Relaxed structures from a DFT study of interstitial Fe in Ga2O3 (C2/m)

They can include metastable forms and reference structures, such as a clean host or a free molecule. Learned potentials proposed many of the starting structures, and made any amorphous part.

A periodic cell (FeGa32O48, charge +2, atomic moments summing to 3.8 μB), relaxed in r2SCAN:
81
Lattice="7.5168 1.5199 -5.6385 -6.1282 7.5993 -0.0024 4.7396 7.5993 5.6432" pbc="T T T"
O 3.406 6.093 -5.334
Ga 5.304 3.028 -4.665
Ga 5.251 6.09 -4.607
O 7.172 3.013 -4.288
O 1.055 7.57 -4.272
Ga 8.145 4.538 -3.982
Ga 2.083 6.055 -4.016
Ga 2.035 9.089 -4.003
O 4.82 1.521 -3.534
O 4.804 4.53 -3.505
O 4.917 7.614 -3.45
O 8.737 7.51 -2.251
O 2.529 6.081 -2.227
O 2.531 9.219 -2.196
Fe 4.11 10.627 -2.191
O 2.529 12.035 -2.185
O 2.663 3.061 -2.018
Ga -0.827 9.085 -1.77
Ga 5.291 4.615 -1.737
Ga -0.688 6.094 -1.673
Ga 5.422 7.635 -1.68
O 6.397 6.066 -1.451
O 0.104 10.651 -1.499
O 0.296 4.563 -1.401
O 0.287 7.643 -1.449
O 6.484 9.114 -1.41
O 6.466 12.114 -1.407
Ga 8.399 9.038 -1.156
Ga 8.305 6.045 -1.054
Ga 2.188 7.608 -1.058
Ga 2.171 1.496 -0.965
Ga 2.167 4.608 -0.968
Ga 1.83 10.627 -0.886
O -2.05 6.071 -0.394
O 4.071 7.667 -0.366
O -2.062 9.08 -0.416
O 10.21 9.114 -0.388
Ga 6.054 10.609 -0.402
O 4.084 13.604 -0.358
O 4.066 4.62 -0.342
O 4.148 10.632 -0.239
O 2.027 6.107 0.345
O 8.161 7.558 0.302
O 8.029 10.63 0.298
O 1.985 12.144 0.338
O 2.004 3.045 0.406
O -4.127 7.584 0.353
O 1.959 9.141 0.358
Ga -2.171 7.556 0.959
Ga -2.173 10.673 0.965
Ga 3.899 15.171 0.998
Ga 3.923 6.095 1.051
Ga 3.836 9.126 1.1
Ga 3.869 12.158 1.1
O 5.826 6.152 1.333
O -0.282 7.546 1.321
O 5.903 9.276 1.293
O -0.267 10.676 1.269
O 5.902 12.038 1.307
O -0.352 4.532 1.363
Ga 0.684 6.034 1.636
Ga 6.836 7.665 1.622
Ga 0.582 9.108 1.695
Ga 0.643 12.217 1.654
Ga 7.066 10.662 1.916
O -2.369 9.115 2.012
O 3.593 4.55 2.191
O 3.573 7.612 2.201
O 3.519 10.647 2.235
O 3.563 13.675 2.196
O 1.205 9.105 3.414
O 1.193 12.197 3.391
O 1.122 15.235 3.407
Ga 4.064 7.582 3.97
Ga 4.036 10.64 3.993
Ga -2.091 12.097 3.966
O 5.036 9.124 4.24
O -1.114 13.643 4.253
Ga 0.863 10.686 4.503
Ga 0.792 13.695 4.558
O 2.677 10.618 5.275

A periodic cell (FeGa32O48, charge +4, atomic moments summing to 1.9 μB), relaxed in r2SCAN:
81
Lattice="7.5168 1.5199 -5.6385 -6.1282 7.5993 -0.0024 4.7396 7.5993 5.6432" pbc="T T T"
O 3.408 6.091 -5.273
Ga 5.344 3.068 -4.68
Ga 5.306 6.071 -4.564
O 7.25 3.057 -4.358
O 1.095 7.564 -4.307
Ga 8.148 4.618 -3.982
Ga 2.043 6.032 -3.999
Ga 2.011 9.105 -3.947
O 5.05 1.508 -3.588
O 5.006 4.514 -3.418
O 4.963 7.592 -3.422
O 2.706 2.867 -2.159
O 2.564 6.026 -2.235
O 8.616 7.646 -2.239
O 2.614 9.106 -2.223
O 2.536 12.168 -2.238
Ga -2.002 9.102 -2.112
Ga 5.475 7.541 -1.673
Ga 5.481 10.652 -1.711
Ga 5.444 4.455 -1.634
Ga -0.673 6.159 -1.64
O 0.313 4.572 -1.447
O 6.394 12.196 -1.351
O 6.408 6.005 -1.34
O 0.277 7.732 -1.291
O 6.374 9.103 -1.301
O 0.264 10.467 -1.285
Ga 2.229 7.559 -1.151
Ga 8.316 6.088 -1.095
Ga 2.239 10.66 -1.139
Ga 2.205 4.575 -1.009
Ga 8.276 9.093 -0.977
Ga 1.829 1.525 -0.827
O -2.05 6.118 -0.358
O 4.103 7.596 -0.36
O 10.196 9.103 -0.402
O 4.106 10.62 -0.366
O 4.082 13.674 -0.385
O 4.074 4.527 -0.345
O -1.867 9.123 -0.278
Fe -0.007 9.119 -0.016
O 2.003 3.043 0.344
O 2.032 6.107 0.327
O -4.13 7.621 0.344
O 8.166 7.558 0.342
O 1.856 9.115 0.252
O 2.027 12.128 0.336
O 8.162 10.656 0.394
Ga 4.255 9.12 0.817
Ga 3.898 6.065 0.992
Ga 3.872 12.189 1.013
Ga 3.953 15.154 0.967
Ga -2.257 7.579 1.117
Ga -2.242 10.677 1.13
O -0.303 4.634 1.323
O -0.274 7.778 1.268
O -0.285 10.502 1.275
O 5.788 6.069 1.428
O 5.767 12.086 1.444
O 5.942 9.077 1.484
Ga 0.659 6.183 1.614
Ga 0.652 12.087 1.618
Ga 6.886 7.506 1.667
Ga 6.87 10.648 1.689
O 3.385 7.774 2.142
Ga 1.953 9.139 2.088
O 3.543 4.61 2.215
O -2.631 9.131 2.199
O 3.379 10.489 2.16
O 3.569 13.688 2.22
O 1.144 12.156 3.404
O 1.322 15.352 3.46
O 1.059 9.136 3.583
Ga 3.966 7.59 3.935
Ga 3.947 10.736 3.953
Ga -2.07 12.209 3.978
O 4.89 9.164 4.137
O -1.055 13.755 4.179
Ga 0.842 13.655 4.609
Ga 0.755 10.692 4.66
O 2.673 10.687 5.285

A periodic cell (FeGa32O48, charge +4, atomic moments summing to 3.9 μB), relaxed in r2SCAN:
81
Lattice="7.5168 1.5199 -5.6385 -6.1282 7.5993 -0.0024 4.7396 7.5993 5.6432" pbc="T T T"
O 3.424 6.084 -5.267
Ga 5.353 3.069 -4.667
Ga 5.308 6.069 -4.562
O 7.251 3.057 -4.333
O 1.092 7.559 -4.287
Ga 8.144 4.619 -3.959
Ga 2.059 6.038 -3.993
Ga 1.999 9.101 -3.922
O 5.072 1.508 -3.568
O 5.014 4.515 -3.406
O 4.969 7.591 -3.419
O 2.705 2.887 -2.172
O 2.568 6.039 -2.224
O 8.619 7.645 -2.235
O 2.616 9.107 -2.201
O 2.541 12.167 -2.217
Ga -2.012 9.104 -2.121
Ga 5.498 7.539 -1.676
Ga 5.512 10.66 -1.717
Ga 5.454 4.462 -1.623
Ga -0.668 6.155 -1.63
O 0.326 4.583 -1.429
O 6.417 12.203 -1.354
O 6.426 6.003 -1.333
O 0.274 7.75 -1.28
O 6.385 9.104 -1.299
O 0.269 10.462 -1.279
Ga 8.328 6.091 -1.076
Ga 2.266 7.562 -1.124
Ga 2.28 10.661 -1.107
Ga 2.217 4.574 -1.014
Ga 8.286 9.092 -0.975
Ga 1.902 1.524 -0.787
O -2.045 6.119 -0.352
O 4.139 7.57 -0.361
O 10.205 9.11 -0.397
O 4.148 10.649 -0.369
O 4.084 13.672 -0.373
O 4.082 4.527 -0.336
O -2.031 9.12 -0.288
Fe -0.004 9.121 0.005
O 2.04 6.122 0.338
O 2.016 9.121 0.291
O 1.986 3.074 0.364
O -4.155 7.591 0.368
O 8.174 7.565 0.354
O 8.174 10.651 0.395
O 2.038 12.116 0.353
Ga 4.238 9.12 0.784
Ga 3.908 6.074 1.018
Ga 3.883 12.181 1.038
Ga 3.956 15.149 0.977
Ga -2.29 7.577 1.108
Ga -2.275 10.683 1.125
O -0.306 4.633 1.335
O -0.285 7.775 1.278
O -0.289 10.497 1.278
O 5.799 6.061 1.432
O 5.779 12.099 1.445
O 5.929 9.082 1.467
Ga 0.663 6.177 1.62
Ga 0.661 12.086 1.63
Ga 6.875 7.515 1.667
Ga 6.863 10.648 1.682
Ga 2.027 9.13 2.126
O 3.551 4.608 2.225
O 3.432 7.757 2.176
O -2.625 9.133 2.201
O 3.425 10.499 2.193
O 3.575 13.691 2.235
O 1.159 12.148 3.406
O 1.319 15.337 3.451
O 1.046 9.131 3.558
Ga 4.011 7.596 3.968
Ga 3.994 10.725 3.981
Ga -2.069 12.204 3.991
O 4.944 9.161 4.184
O -1.044 13.739 4.199
Ga 0.849 13.655 4.606
Ga 0.776 10.688 4.659
O 2.689 10.673 5.287

A periodic cell (FeGa32O48, atomic moments summing to 2.1 μB), relaxed in r2SCAN:
81
Lattice="7.5168 1.5199 -5.6385 -6.1282 7.5993 -0.0024 4.7396 7.5993 5.6432" pbc="T T T"
O 3.423 6.099 -5.29
Ga 5.247 3.04 -4.608
Ga 5.292 6.088 -4.598
O 7.13 3.033 -4.336
O 1.067 7.584 -4.304
Ga 2.027 9.121 -4.061
Ga 2.09 6.085 -3.988
O 4.905 1.503 -3.473
O 4.901 4.573 -3.456
O 4.939 7.632 -3.449
Fe 3.609 10.649 -2.755
O 2.596 3.04 -2.22
O 2.564 6.091 -2.215
O 8.72 7.571 -2.215
O 2.416 9.137 -2.195
O 2.407 12.14 -2.195
Ga 5.408 4.588 -1.702
Ga -0.698 6.059 -1.682
Ga 5.4 7.613 -1.671
Ga -0.728 9.091 -1.723
Ga 5.567 10.643 -1.486
O 0.306 4.546 -1.385
O 6.406 6.098 -1.387
O 0.284 7.588 -1.404
O 0.209 10.636 -1.397
O 6.469 9.076 -1.337
O 6.467 12.21 -1.338
Ga 2.216 1.515 -1.078
Ga 2.213 4.561 -1.075
Ga 8.368 9.099 -1.063
Ga 8.307 6.095 -1.029
Ga 2.177 7.579 -1.03
Ga 2.004 10.637 -0.821
O 4.098 4.592 -0.375
O -2.027 6.063 -0.374
O 4.064 7.633 -0.365
O -2.031 9.109 -0.391
O 10.213 9.106 -0.372
O 4.073 13.649 -0.372
O 4.068 10.642 -0.276
O 2.058 3.041 0.315
O 2.045 6.066 0.336
O -4.079 7.594 0.321
O 8.159 7.588 0.342
O 8.14 10.638 0.336
O 1.99 9.103 0.387
O 2.007 12.186 0.379
Ga -2.138 10.683 0.944
Ga 3.917 6.09 1.038
Ga -2.141 7.556 0.956
Ga 3.908 15.185 1.024
Ga 3.899 9.123 1.077
Ga 3.916 12.157 1.074
O -0.256 7.546 1.325
O -0.246 10.678 1.309
O -0.32 4.559 1.355
O 5.814 6.108 1.37
O 5.815 9.133 1.38
O 5.826 12.161 1.385
Ga 0.645 3.02 1.572
Ga 0.729 6.04 1.656
Ga 6.829 7.621 1.651
Ga 0.631 9.106 1.693
Ga 6.829 10.645 1.669
Ga 0.684 12.204 1.698
O -2.198 9.123 2.147
O 3.572 4.536 2.182
O 3.54 7.596 2.201
O 3.528 10.64 2.231
O 3.553 13.677 2.195
O 1.149 9.122 3.441
O 1.194 12.175 3.442
O 1.184 15.193 3.416
Ga 4.037 7.595 3.969
Ga 4.036 10.63 3.989
Ga -2.111 12.163 3.962
O -1.096 13.675 4.243
O 5.045 9.112 4.252
Ga 0.846 10.66 4.596
Ga 0.812 13.682 4.584
O 2.696 10.644 5.284

A periodic cell (FeGa32O48, charge +1, atomic moments summing to 2.9 μB), relaxed in r2SCAN:
81
Lattice="7.5168 1.5199 -5.6385 -6.1282 7.5993 -0.0024 4.7396 7.5993 5.6432" pbc="T T T"
O 3.424 6.105 -5.29
Ga 5.25 3.039 -4.612
Ga 5.29 6.092 -4.6
O 7.137 3.031 -4.326
O 1.064 7.574 -4.293
Ga 2.005 9.109 -4.058
Ga 2.09 6.073 -3.991
O 4.904 1.503 -3.476
O 4.9 4.573 -3.462
O 4.942 7.633 -3.447
Fe 3.663 10.624 -2.801
O 2.589 3.044 -2.201
O 2.557 6.097 -2.216
O 8.724 7.561 -2.211
O 2.426 9.173 -2.2
O 2.432 12.093 -2.2
Ga 5.394 4.585 -1.706
Ga -0.695 6.063 -1.685
Ga 5.411 7.606 -1.672
Ga -0.742 9.089 -1.722
Ga 5.582 10.642 -1.458
O 0.3 4.548 -1.378
O 6.412 6.084 -1.398
O 0.285 7.595 -1.408
O 0.197 10.635 -1.404
O 6.473 9.073 -1.339
O 6.469 12.212 -1.341
Ga 2.205 1.521 -1.059
Ga 2.203 4.568 -1.066
Ga 8.371 9.093 -1.059
Ga 8.312 6.081 -1.033
Ga 2.178 7.588 -1.034
Ga 1.984 10.635 -0.823
O 4.088 4.589 -0.377
O -2.03 6.071 -0.376
O 4.066 7.634 -0.374
O -2.038 9.109 -0.385
O 10.215 9.106 -0.37
O 4.073 13.643 -0.377
O 4.047 10.638 -0.306
O 2.044 6.067 0.336
O -4.086 7.604 0.348
O 8.159 7.582 0.343
O 8.139 10.639 0.34
O 2.048 3.034 0.351
O 1.988 9.103 0.381
O 2.005 12.184 0.371
Ga -2.126 10.692 0.941
Ga 3.918 6.093 1.036
Ga -2.128 7.55 0.954
Ga 3.903 15.18 1.023
Ga 3.9 9.121 1.07
Ga 3.914 12.154 1.066
O -0.248 7.548 1.325
O -0.236 10.683 1.299
O -0.32 4.565 1.367
O 5.816 6.113 1.367
O 5.818 9.139 1.372
O 5.826 12.151 1.374
Ga 0.623 3.026 1.583
Ga 0.735 6.047 1.66
Ga 6.829 7.624 1.656
Ga 0.633 9.111 1.694
Ga 6.837 10.644 1.684
Ga 0.686 12.21 1.697
O -2.176 9.128 2.149
O 3.579 4.539 2.181
O 3.538 7.598 2.197
O 3.528 10.639 2.221
O 3.55 13.672 2.194
O 1.149 9.12 3.444
O 1.193 12.179 3.442
O 1.174 15.203 3.426
Ga 4.035 7.601 3.964
Ga 4.03 10.634 3.981
Ga -2.107 12.165 3.96
O 5.039 9.118 4.258
O -1.101 13.681 4.252
Ga 0.848 10.662 4.595
Ga 0.808 13.686 4.585
O 2.697 10.646 5.284

A periodic cell (FeGa32O48, charge +3, atomic moments summing to 4.8 μB), relaxed in r2SCAN:
81
Lattice="7.5168 1.5199 -5.6385 -6.1282 7.5993 -0.0024 4.7396 7.5993 5.6432" pbc="T T T"
O 3.41 6.11 -5.339
Ga 5.288 3.031 -4.676
Ga 5.243 6.101 -4.615
O 7.152 3.012 -4.288
O 1.041 7.549 -4.264
Ga 1.993 9.074 -4.054
Ga 8.108 4.551 -4.037
Ga 2.097 6.047 -4.013
O 4.787 1.52 -3.53
O 4.768 4.538 -3.519
O 4.915 7.62 -3.433
O 8.747 7.492 -2.254
O 2.53 6.083 -2.221
O 2.544 9.244 -2.23
Fe 3.886 10.621 -2.204
O 2.541 11.998 -2.221
O 2.679 3.058 -2.003
Ga 5.246 4.622 -1.753
Ga -0.881 9.068 -1.762
Ga -0.685 6.094 -1.671
Ga 5.455 7.623 -1.67
O 6.406 6.035 -1.458
O 0.058 10.645 -1.543
O 0.294 4.559 -1.404
O 0.284 7.658 -1.447
O 6.516 9.104 -1.418
O 6.504 12.115 -1.425
Ga 8.421 9.027 -1.159
Ga 2.164 1.503 -0.951
Ga 2.161 4.607 -0.962
Ga 8.306 6.055 -1.042
Ga 2.184 7.586 -1.044
Ga 1.697 10.625 -0.795
O -2.044 6.091 -0.384
O 4.075 7.676 -0.379
O 10.22 9.101 -0.38
Ga 6.112 10.609 -0.416
O 4.087 13.579 -0.37
O 4.06 4.625 -0.328
O -2.064 9.09 -0.341
O 4.216 10.627 -0.336
O 8.166 7.543 0.303
O 1.972 9.133 0.345
O 8.046 10.63 0.294
O 1.986 12.138 0.328
O 2.009 3.044 0.42
O 2.02 6.108 0.354
O -4.124 7.602 0.371
Ga -2.178 7.555 0.993
Ga -2.165 10.675 0.983
Ga 3.889 15.166 1.007
Ga 3.923 6.087 1.065
Ga 3.884 9.108 1.074
Ga 3.901 12.17 1.084
O -0.243 10.663 1.249
O 5.831 6.162 1.334
O -0.294 7.568 1.348
O 5.925 9.278 1.284
O 5.922 12.03 1.294
O -0.369 4.549 1.371
Ga 0.674 6.046 1.642
Ga 6.85 7.669 1.636
Ga 0.615 9.103 1.719
Ga 0.639 12.23 1.667
Ga 7.097 10.662 1.924
O -2.449 9.124 2.125
O 3.618 4.538 2.206
O 3.576 7.613 2.193
O 3.546 10.641 2.176
O 3.564 13.666 2.195
O 1.251 9.104 3.422
O 1.217 12.209 3.387
O 1.149 15.251 3.423
Ga 4.065 7.588 3.964
Ga 4.03 10.641 3.955
Ga -2.054 12.099 3.982
O 5.034 9.132 4.237
O -1.1 13.658 4.26
Ga 0.888 10.698 4.496
Ga 0.805 13.705 4.561
O 2.692 10.628 5.265

A periodic cell (FeGa32O48, charge +5, atomic moments summing to 2.9 μB), relaxed in r2SCAN:
81
Lattice="7.5168 1.5199 -5.6385 -6.1282 7.5993 -0.0024 4.7396 7.5993 5.6432" pbc="T T T"
O 3.417 6.095 -5.274
Ga 5.349 3.066 -4.682
Ga 5.304 6.064 -4.562
O 7.254 3.056 -4.374
O 1.092 7.561 -4.3
Ga 8.141 4.615 -3.985
Ga 2.045 6.033 -4.008
Ga 1.998 9.104 -3.943
O 5.083 1.51 -3.566
O 5.011 4.506 -3.412
O 4.965 7.588 -3.417
O 2.698 2.866 -2.156
O 2.564 6.023 -2.239
O 8.611 7.656 -2.245
O 2.597 9.108 -2.208
O 2.534 12.173 -2.241
Ga 4.091 1.503 -2.14
Ga 5.484 7.542 -1.669
Ga 5.496 10.654 -1.714
Ga 5.44 4.465 -1.632
Ga -0.683 6.151 -1.638
O 0.313 4.577 -1.443
O 6.397 12.201 -1.359
O 6.411 6.004 -1.334
O 0.269 7.762 -1.281
O 6.368 9.103 -1.285
O 0.266 10.453 -1.283
Ga 2.263 7.546 -1.155
Ga 8.318 6.098 -1.094
Ga 2.274 10.675 -1.137
Ga 2.206 4.566 -1.019
Ga 8.269 9.098 -0.974
Ga 1.803 1.517 -0.834
O -2.048 6.133 -0.351
O 4.104 7.604 -0.357
O 10.186 9.106 -0.402
O 4.114 10.614 -0.368
O 4.074 13.669 -0.383
O 4.077 4.518 -0.336
O -1.832 9.119 -0.298
Fe -0.009 9.12 -0.015
O 2.002 3.036 0.341
O 2.029 6.118 0.317
O -4.137 7.626 0.349
O 8.172 7.562 0.347
O 1.816 9.12 0.272
O 2.025 12.112 0.329
O 8.171 10.656 0.393
Ga 4.287 9.124 0.825
Ga 3.897 6.075 1.001
Ga 3.874 12.189 1.016
Ga 3.953 15.152 0.968
Ga -2.291 7.566 1.115
Ga -2.281 10.692 1.133
O -0.305 4.633 1.318
O -0.279 7.79 1.263
O -0.284 10.475 1.262
O 5.789 6.063 1.424
O 5.767 12.088 1.438
O 5.962 9.078 1.49
Ga 0.664 6.172 1.613
Ga 0.661 12.091 1.616
Ga 6.889 7.499 1.665
Ga 6.873 10.657 1.684
O 3.397 7.774 2.139
Ga 1.992 9.134 2.118
O 3.541 4.615 2.218
O -2.615 9.132 2.187
O 3.393 10.487 2.154
O 3.564 13.693 2.229
O 1.149 12.151 3.395
O 1.311 15.352 3.467
O 1.024 9.136 3.557
Ga 3.965 7.582 3.942
Ga 3.946 10.745 3.955
Ga -2.075 12.208 3.987
O 4.874 9.164 4.13
O -1.055 13.752 4.185
Ga 0.839 13.653 4.606
Ga 0.757 10.695 4.658
O 2.668 10.683 5.28

A periodic cell (FeGa32O48, charge +5, atomic moments summing to 2.9 μB), relaxed in r2SCAN:
81
Lattice="7.5168 1.5199 -5.6385 -6.1282 7.5993 -0.0024 4.7396 7.5993 5.6432" pbc="T T T"
O 3.403 6.123 -5.29
Ga 5.333 3.042 -4.547
Ga 5.276 6.061 -4.525
O 1.152 7.624 -4.392
O 7.243 3.136 -4.309
Ga 2.017 6.067 -3.954
Ga 2.028 9.189 -3.986
O 4.972 7.616 -3.452
O 5.049 1.484 -3.394
O 5.005 4.572 -3.412
O 2.59 2.953 -2.241
O 2.64 6.067 -2.234
O 2.569 9.146 -2.248
O 2.535 12.222 -2.221
O 8.673 7.627 -1.964
Ga 5.514 4.528 -1.655
Ga 5.515 7.624 -1.689
Ga -0.656 9.051 -1.621
Ga 5.468 10.702 -1.644
O 6.448 12.269 -1.456
O 6.431 9.171 -1.363
O 0.316 4.7 -1.297
O 6.421 6.082 -1.318
O 0.313 7.433 -1.297
O 0.314 10.587 -1.333
Ga 2.327 4.492 -1.179
Ga 2.326 7.642 -1.159
Ga 2.221 10.666 -1.081
Ga 2.204 1.507 -1.015
Ga 8.296 6.06 -0.926
Ga 8.297 9.192 -0.939
O 4.13 4.558 -0.356
O 4.133 7.574 -0.365
O 4.099 10.641 -0.37
O -1.77 6.087 -0.304
O -2.015 9.041 -0.328
O 10.2 9.194 -0.316
O 4.076 13.657 -0.345
Fe 0.047 6.072 -0.11
O 1.887 6.07 0.191
O 2.055 3.043 0.3
O -4.107 7.586 0.343
O 2.043 9.101 0.309
O 8.171 10.685 0.383
O 2.05 12.134 0.379
O 8.177 7.621 0.452
Ga 4.176 6.08 0.889
Ga 3.876 9.151 1.016
Ga -2.221 10.631 1.008
Ga 3.966 12.123 1.003
Ga 3.975 15.23 0.992
Ga -2.236 7.642 1.129
O -0.142 4.796 1.286
O -0.117 7.382 1.299
O 5.763 9.059 1.431
O -0.331 10.611 1.422
O 5.845 12.121 1.37
O 5.906 6.037 1.455
Ga 0.727 3.133 1.633
Ga 0.712 9.073 1.631
Ga 6.795 10.589 1.639
Ga 6.827 7.605 1.684
Ga 0.726 12.075 1.659
Ga 1.712 6.133 2.034
O 3.31 4.721 2.117
O 3.305 7.46 2.131
O 3.726 13.679 2.137
O -2.551 9.154 2.217
O 3.568 10.654 2.239
O 1.169 9.138 3.42
O 1.277 12.328 3.467
Ga 2.643 13.676 3.498
O 1.265 15.022 3.49
Ga 3.883 7.695 3.921
Ga -2.241 12.146 3.903
Ga 4.074 10.689 4.01
O -1.301 13.72 4.086
O 5.042 9.103 4.189
Ga 0.836 10.645 4.617
Ga 0.342 13.682 4.816
O 2.716 10.732 5.301

A periodic cell (FeGa32O48, charge +4, atomic moments summing to 1.9 μB), relaxed in r2SCAN:
81
Lattice="7.5168 1.5199 -5.6385 -6.1282 7.5993 -0.0024 4.7396 7.5993 5.6432" pbc="T T T"
O 3.418 6.105 -5.311
Ga 5.357 3.036 -4.558
Ga 5.319 6.061 -4.556
O 1.17 7.609 -4.406
O 7.268 3.125 -4.314
Ga 2.038 6.049 -3.97
Ga 2.055 9.174 -4
O 4.997 7.597 -3.463
O 5.068 1.478 -3.407
O 5.034 4.571 -3.436
O 2.609 2.928 -2.254
O 2.669 6.047 -2.261
O 2.589 9.128 -2.26
O 2.564 12.199 -2.219
O 8.78 7.614 -1.948
Ga 5.519 4.522 -1.668
Ga 5.503 7.601 -1.69
Ga 5.488 10.673 -1.662
Ga -0.628 9.031 -1.633
O 6.457 12.245 -1.462
O 6.453 6.072 -1.36
O 6.455 9.138 -1.38
O 0.329 10.582 -1.354
O 0.358 4.644 -1.321
O 0.351 7.442 -1.326
Ga 2.327 4.476 -1.191
Ga 2.328 7.612 -1.175
Ga 2.237 10.642 -1.087
Ga 2.22 1.482 -1.028
Ga 8.32 6.046 -0.935
Ga 8.317 9.175 -0.938
O 4.139 4.534 -0.38
O 4.136 7.56 -0.375
O 4.121 10.623 -0.384
O -1.77 6.066 -0.322
O -1.995 9.021 -0.348
O 10.222 9.185 -0.315
O 4.1 13.635 -0.344
Fe 0.08 6.053 -0.169
O 1.955 6.051 0.18
O 2.075 2.997 0.291
O -4.09 7.563 0.325
O 2.058 9.113 0.298
O 8.182 7.602 0.447
O 8.186 10.671 0.375
O 2.055 12.126 0.373
Ga 4.077 6.051 0.912
Ga 3.884 9.122 1.012
Ga -2.208 10.611 1.002
Ga 3.983 12.103 0.994
Ga 3.987 15.215 0.991
Ga -2.186 7.605 1.092
O -0.085 4.787 1.292
O -0.081 7.388 1.295
O 5.861 6.027 1.408
O 5.777 9.048 1.408
O -0.315 10.594 1.405
O 5.865 12.103 1.355
Ga 0.764 3.118 1.632
Ga 0.741 9.076 1.626
Ga 6.813 10.569 1.632
Ga 0.705 12.084 1.629
Ga 6.809 7.573 1.662
Ga 1.439 6.145 1.963
O 3.34 4.635 2.101
O 3.296 7.471 2.115
O 3.732 13.661 2.125
O -2.518 9.11 2.197
O 3.585 10.636 2.224
O 1.179 9.126 3.42
O 1.27 12.311 3.437
Ga 2.657 13.649 3.496
O 1.263 14.997 3.463
Ga 3.873 7.666 3.889
Ga -2.243 12.122 3.876
Ga 4.105 10.672 3.993
O -1.299 13.697 4.068
O 5.051 9.069 4.173
Ga 0.85 10.636 4.604
Ga 0.348 13.664 4.797
O 2.736 10.714 5.282

A periodic cell (FeGa32O48, charge +4, atomic moments summing to 1.9 μB), relaxed in r2SCAN:
81
Lattice="7.5168 1.5199 -5.6385 -6.1282 7.5993 -0.0024 4.7396 7.5993 5.6432" pbc="T T T"
O 3.369 6.093 -5.294
Ga 5.387 3.038 -4.607
Ga 5.284 6.097 -4.58
O 7.24 3.071 -4.295
O 1.038 7.593 -4.284
Ga 8.175 4.632 -3.97
Ga 2.003 6.058 -4.009
Ga 2.056 9.113 -4.02
O 4.866 1.549 -3.469
O 4.855 4.536 -3.477
O 4.93 7.657 -3.504
O 2.57 9.105 -2.275
O 2.496 6.043 -2.241
O 8.693 7.606 -2.218
O 2.556 12.183 -2.212
O 2.663 3.051 -2.012
Ga 5.4 4.592 -1.704
Ga -0.728 6.057 -1.679
Ga 5.379 7.674 -1.748
Ga -0.724 9.133 -1.683
Ga 5.296 13.595 -1.71
O 0.256 4.506 -1.501
O 6.378 6.143 -1.453
O 6.413 9.288 -1.493
O 6.408 12.031 -1.5
O 0.234 7.589 -1.367
O 0.257 10.662 -1.388
Ga 2.202 10.628 -1.175
Ga 8.26 6.069 -1.064
Ga 2.16 7.592 -1.136
Ga 2.135 1.502 -0.991
Ga 2.122 4.605 -0.983
Ga 8.402 9.027 -1.005
O 4.09 4.601 -0.358
O -2.084 6.06 -0.398
O 4.11 7.617 -0.403
O -2.057 9.119 -0.35
O 10.213 9.166 -0.372
Ga 5.882 10.693 -0.278
O 4.033 13.626 -0.347
O 4.049 10.675 -0.213
O 2.093 9.102 0.172
O 1.981 6.117 0.34
O -4.13 7.601 0.312
O 8.134 7.605 0.335
O 8.005 10.65 0.277
O 1.987 3.05 0.372
O 1.885 12.132 0.361
Ga -2.223 7.556 0.888
Ga -2.255 10.687 0.883
Ga 3.868 6.099 1.012
Ga 3.965 9.039 0.955
Ga 3.709 12.151 1.07
Ga 3.895 15.181 1.055
O -0.322 4.639 1.326
O 5.904 9.293 1.261
O 5.857 12.002 1.286
O 5.762 6.184 1.358
O -0.329 7.806 1.5
O -0.231 10.496 1.526
Ga 0.641 6.2 1.663
Ga 6.818 7.662 1.653
Ga 1.465 9.593 1.745
Ga 0.542 12.249 1.67
Ga 7.137 10.693 1.919
O 3.619 4.524 2.137
O 3.481 7.641 2.173
O -2.461 9.151 2.19
O 3.217 10.494 2.232
O 3.526 13.65 2.194
Fe -0.855 9.106 2.788
O 0.966 9.132 3.439
O 1.128 12.165 3.411
O 1.119 15.23 3.417
Ga 4.037 7.549 3.942
Ga 3.985 10.595 3.973
O 5.014 9.1 4.158
O -1.169 13.591 4.228
Ga 0.743 13.694 4.549
Ga 0.837 10.76 4.669
O 2.662 10.608 5.283
